Crystal record: TiWIr6 (P-6m2)

This crystal was modelled from TiCrIr6 (P-6m2) by replacing Cr by W.

Method
Structure relaxed by r2SCAN in our DFT code. Relaxed separately: the hybrid HSE06 (our DFT code), PBEsol (our DFT code) and the machine-learned potential SevenNet-0.

Computing times, on virtual CPUs of a shared AMD EPYC server
Method | k-points | One run
r2SCAN (our DFT code) | 8×8×9 | 83 s on 1 CPU
r2SCAN (VASP) | 8×8×9 | not given
PBEsol (our DFT code) | 8×8×9 | 43 s on 1 CPU
TPSS (VASP) | 8×8×9 | not given
OFR2 (VASP) | 8×8×9 | not given
HSE06 (our DFT code) | 7×7×7 | 1.8 min on 6 CPUs
SevenNet-0 | n/a | under 1 s on 1 CPU
One run is the wall time to compute the 8-atom cell from scratch, at fixed geometry with those k-points, plus any analysis of its bands, orbitals and charges, which differs between methods.

HSE06 tends to make a metal's bands too wide and its moments too large, so a GGA is often nearer to measurement. The density of states is a broadened average over interpolated bands, and can be 20% or more from the value at the Fermi level itself.

Structure
The crystal is hexagonal (P-6m2). Its primitive cell in fractional coordinates:
a, b, c = 5.487, 5.487, 4.404 Å; α, β, γ = 90°, 90°, 120°
Ti 0 0 0
W 0.3333 0.6667 0.5
Ir 0.5005 0.4995 0
Ir 0.999 0.4995 0
Ir 0.5005 0.001 0
Ir 0.8312 0.1688 0.5
Ir 0.3375 0.1688 0.5
Ir 0.8312 0.6625 0.5

Properties
Formation energy (eV/atom): r2SCAN gives −0.598, HSE06 gives −0.679, PBEsol gives −0.567, SevenNet-0 gives −0.553
Volume per atom (Å³): r2SCAN gives 14.35, HSE06 gives 14.16, PBEsol gives 14.18, SevenNet-0 gives 14.73
Bulk modulus (GPa): r2SCAN gives 350, HSE06 gives 370, PBEsol gives 357, SevenNet-0 gives 316
Density of states at E_F (states/eV per atom): r2SCAN gives 0.37, HSE06 gives 0.28, PBEsol gives 0.39
Shear modulus (GPa): r2SCAN gives 208, HSE06 gives 224, PBEsol gives 213, SevenNet-0 gives 88
Debye temperature from elasticity (K): r2SCAN gives 438, HSE06 gives 454, PBEsol gives 443, SevenNet-0 gives 291
Highest phonon at Γ (cm⁻¹): HSE06 gives 258, PBEsol gives 259, SevenNet-0 gives 191

It has no band gap in r2SCAN, and the states at the Fermi level are mainly Ir d. It has none in HSE06 either.

Stability
At 0 K, PBEsol finds no imaginary vibration at the zone centre.